Crystal record: La2YScO6 (Cm)

This crystal was derived from LaYO3 (C2/m; itself made from La2O3 by substitution) by replacing 50% of the Y by Sc in an ordered pattern.

Method
The DFT code relaxed the cell in LDA, with the DFT code's soft PAW datasets, plane waves to 420 eV, Gaussian smearing of 0.02 eV. That geometry also served for the hybrid HSE06. A copy was also relaxed with the machine-learned potential MACE-MPA-0+D3(BJ) and r2SCAN.

Computing times, on virtual CPUs of a shared Intel Xeon (Granite Rapids) server
Method | k-points | One run
LDA | 7×5×7 | 2.2 min on 1 CPU
r2SCAN | 7×5×7 | 2.1 min on 1 CPU
HSE06 | 4×3×4 | 5.2 min on 1 CPU
MACE-MPA-0+D3(BJ) | n/a | under 1 s on 1 CPU
One run is the wall time to compute the 10-atom cell from scratch, at fixed geometry with those k-points, plus any analysis of its bands, orbitals and charges, which differs between methods.

The HSE06 k-mesh misses a band edge, which was reached by a step of 0.14 eV along the LDA bands. In LDA, the conduction edge lies off the points of symmetry and was only roughly located, which at times puts the electron mass 10% or more off. In r2SCAN, the valence edge lies off the points of symmetry and was only roughly located, which at times puts the hole mass 10% or more off.

Structure
The crystal is monoclinic (Cm). Its primitive cell in POSCAR format:
La2YScO6
1.0
0 3.7448 0
-3.0346 0 5.5557
3.4787 -1.8724 5.6137
O Sc Y La
6 1 1 2
Direct
0.928 0.3789 0.8559
0.576 0.0817 0.1521
0.7365 0.2843 0.4729
0.4121 0.9517 0.8241
0.0647 0.6177 0.1294
0.2604 0.6973 0.5208
0.3907 0.2895 0.7813
0.6293 0.6939 0.2586
0.1357 0.2052 0.2715
0.8666 0.7998 0.7333

La has 7 O at 2.28 to 2.80 Å; Y has 7 O at 2.19 to 2.56 Å; Sc has 5 O at 2.01 to 2.29 Å.

Stability
At 0 K, LDA finds it unstable against strain.

Properties
Property | LDA | HSE06 | MACE-MPA-0+D3(BJ) | r2SCAN
Band gap (eV) | 3.45 | 5.07 | n/a | 3.82
Formation energy (eV/atom) | −3.730 | n/a | −3.640 | −3.672
Volume per atom (Å³) | 13.62 | n/a | 14.45 | 14.60
Harmonic-mean electron mass (m_e) | 1.578 | n/a | n/a | 1.819
Harmonic-mean hole mass (m_e) | n/a | n/a | n/a | 2.09

In LDA the gap is nearly direct; the valence edge is mainly O p; the conduction edge is mainly La d and Sc d.